Relaxed structures: CaLaCuTe3

One point defect at a time was put into CaLaCuTe3: Ca vacancy; Cu-on-Te antisite (6-fold site); Cu interstitial. The perfect cell has 36 atoms. Its lattice was held, and the atoms relaxed.

A neutral Ca vacancy in CaLaCuTe3 (Cmcm), 36-atom cell, relaxed in r2SCAN:
{"group": "Amm2", "cell": {"a": 11.959, "b": 13.064, "c": 14.222}, "sites": [["Ca", "2b", 0.5, 0, 0.0927], ["Ca", "4d", 0, 0.1707, 0.0744], ["Ca", "4e", 0.5, 0.1679, 0.5907], ["Cu", "2a", 0, 0, 0.8565], ["Cu", "2b", 0.5, 0, 0.805], ["Cu", "4d", 0, 0.1732, 0.3605], ["Cu", "4e", 0.5, 0.1672, 0.3077], ["La", "4c", 0.2475, 0, 0.3387], ["La", "8f", 0.2487, 0.1667, 0.8321], ["Te", "2a", 0, 0, 0.2502], ["Te", "2b", 0.5, 0, 0.419], ["Te", "4c", 0.1648, 0, 0.9807], ["Te", "4c", 0.3348, 0, 0.6842], ["Te", "4d", 0, 0.1664, 0.7482], ["Te", "4e", 0.5, 0.1654, 0.9178], ["Te", "8f", 0.1671, 0.1697, 0.4803], ["Te", "8f", 0.3336, 0.1651, 0.1863]]}

A neutral Ca vacancy in CaLaCuTe3 (Cmcm), 36-atom cell, relaxed in PBEsol:
{"group": "Amm2", "cell": {"a": 11.719, "b": 12.868, "c": 13.959}, "sites": [["Ca", "2b", 0.5, 0, 0.0908], ["Ca", "4d", 0, 0.1697, 0.0769], ["Ca", "4e", 0.5, 0.1675, 0.5898], ["Cu", "2a", 0, 0, 0.8595], ["Cu", "2b", 0.5, 0, 0.8034], ["Cu", "4d", 0, 0.1736, 0.3601], ["Cu", "4e", 0.5, 0.1669, 0.3063], ["La", "4c", 0.2477, 0, 0.3384], ["La", "8f", 0.248, 0.1671, 0.8327], ["Te", "2a", 0, 0, 0.2506], ["Te", "2b", 0.5, 0, 0.4183], ["Te", "4c", 0.1672, 0, 0.9843], ["Te", "4c", 0.3316, 0, 0.6818], ["Te", "4d", 0, 0.1641, 0.7469], ["Te", "4e", 0.5, 0.1656, 0.9169], ["Te", "8f", 0.1673, 0.1683, 0.4837], ["Te", "8f", 0.3315, 0.1652, 0.1832]]}

A neutral Cu-on-Te antisite (6-fold site) in CaLaCuTe3 (Cmcm), 36-atom cell, relaxed in r2SCAN (doubtful: the result may have an error that comes from the set-up or the analysis):
{"group": "Amm2", "cell": {"a": 11.959, "b": 13.064, "c": 14.222}, "sites": [["Ca", "2a", 0, 0, 0.5697], ["Ca", "2b", 0.5, 0, 0.0942], ["Ca", "4d", 0, 0.1697, 0.0861], ["Ca", "4e", 0.5, 0.1648, 0.5892], ["Cu", "2a", 0, 0, 0.2648], ["Cu", "2a", 0, 0, 0.8676], ["Cu", "2b", 0.5, 0, 0.806], ["Cu", "4d", 0, 0.1643, 0.3434], ["Cu", "4e", 0.5, 0.1688, 0.3066], ["La", "4c", 0.2425, 0, 0.3267], ["La", "8f", 0.2495, 0.165, 0.8356], ["Te", "2b", 0.5, 0, 0.4141], ["Te", "4c", 0.1647, 0, 0.9896], ["Te", "4c", 0.3329, 0, 0.6857], ["Te", "4d", 0, 0.159, 0.7492], ["Te", "4e", 0.5, 0.1655, 0.92], ["Te", "8f", 0.1621, 0.166, 0.4763], ["Te", "8f", 0.333, 0.1697, 0.1857]]}

A neutral Cu-on-Te antisite (6-fold site) in CaLaCuTe3 (Cmcm), 36-atom cell, relaxed in PBEsol (doubtful: the result may have an error that comes from the set-up or the analysis):
{"group": "Amm2", "cell": {"a": 11.719, "b": 12.868, "c": 13.959}, "sites": [["Ca", "2a", 0, 0, 0.5697], ["Ca", "2b", 0.5, 0, 0.0934], ["Ca", "4d", 0, 0.1686, 0.088], ["Ca", "4e", 0.5, 0.1645, 0.5876], ["Cu", "2a", 0, 0, 0.2661], ["Cu", "2a", 0, 0, 0.8697], ["Cu", "2b", 0.5, 0, 0.8045], ["Cu", "4d", 0, 0.1671, 0.3474], ["Cu", "4e", 0.5, 0.1696, 0.3051], ["La", "4c", 0.2428, 0, 0.3262], ["La", "8f", 0.2494, 0.1648, 0.8353], ["Te", "2b", 0.5, 0, 0.4119], ["Te", "4c", 0.1667, 0, 0.9928], ["Te", "4c", 0.3311, 0, 0.6822], ["Te", "4d", 0, 0.1586, 0.7496], ["Te", "4e", 0.5, 0.1651, 0.9193], ["Te", "8f", 0.1641, 0.1662, 0.4794], ["Te", "8f", 0.3312, 0.17, 0.1824]]}

A neutral Cu interstitial in CaLaCuTe3 (Cmcm), 36-atom cell, relaxed in r2SCAN:
37
Lattice="6.5322 7.1112 0 -6.5322 7.1112 0 0 0 11.9589" pbc="T T T"
La -2.186 7.023 0.093
Te 4.347 9.249 0.929
Te -4.333 9.182 0.998
Te -0.038 9.182 0.998
Cu 4.347 7.458 2.829
Ca 0.011 3.409 2.887
Ca 2.15 10.52 2.887
Te 2.164 5.902 2.961
Cu -4.377 7.506 3.02
Cu 0.006 7.506 3.02
Ca -2.186 10.555 2.967
Te -0.003 13.013 2.961
Te -2.186 5.915 3.178
Te 4.347 9.106 4.918
Te -4.433 9.292 4.957
Te 0.062 9.292 4.957
Cu -2.186 4.481 5.422
La 2.139 7.07 5.964
La 0.022 14.181 5.964
La -2.186 7.42 6.101
Te -4.275 5.032 6.956
Te -0.097 5.032 6.956
Te 4.347 4.996 6.979
Te 0.019 1.201 8.929
Te 2.142 8.312 8.929
Ca -2.186 3.645 9.032
Ca 2.168 3.693 8.968
Cu -4.311 6.741 8.983
Cu -0.06 6.741 8.983
Cu 4.347 6.744 8.954
Ca -0.007 10.805 8.968
Te -2.186 8.362 9.132
Te -4.372 4.986 10.947
Te 0.001 4.986 10.947
Te 4.347 5.019 10.942
La 2.166 7.114 11.927
La 6.527 7.114 11.927

A neutral Cu interstitial in CaLaCuTe3 (Cmcm), 36-atom cell, relaxed in PBEsol:
37
Lattice="6.434 6.9794 0 -6.434 6.9794 0 0 0 11.7186" pbc="T T T"
La -2.153 6.873 0.116
Te 4.281 9.118 0.869
Te -4.264 9.052 0.951
Te -0.042 9.052 0.951
Cu 4.281 7.315 2.737
Ca -0.001 3.362 2.815
Ca 2.13 10.342 2.815
Te 2.125 5.791 2.893
Ca -2.153 10.369 2.913
Te 0.003 12.77 2.893
Cu -4.318 7.39 2.96
Cu 0.013 7.39 2.96
Te -2.153 5.841 3.128
Te 4.281 8.932 4.809
Te -4.38 9.166 4.88
Te 0.074 9.166 4.88
Cu -2.153 4.408 5.309
La 2.104 6.929 5.84
La 0.024 13.908 5.84
La -2.153 7.304 5.999
Te -4.217 4.912 6.82
Te -0.089 4.912 6.82
Te 4.281 4.858 6.814
Te 0.016 1.173 8.743
Te 2.113 8.152 8.743
Ca 2.133 3.608 8.782
Cu -4.248 6.612 8.818
Cu -0.057 6.612 8.818
Cu 4.281 6.605 8.769
Ca -0.005 10.588 8.782
Ca -2.153 3.563 8.857
Te -2.153 8.206 8.987
Te 4.281 4.885 10.739
Te -4.311 4.849 10.755
Te 0.005 4.849 10.755
La -0.004 0.003 11.682
La 2.132 6.982 11.682
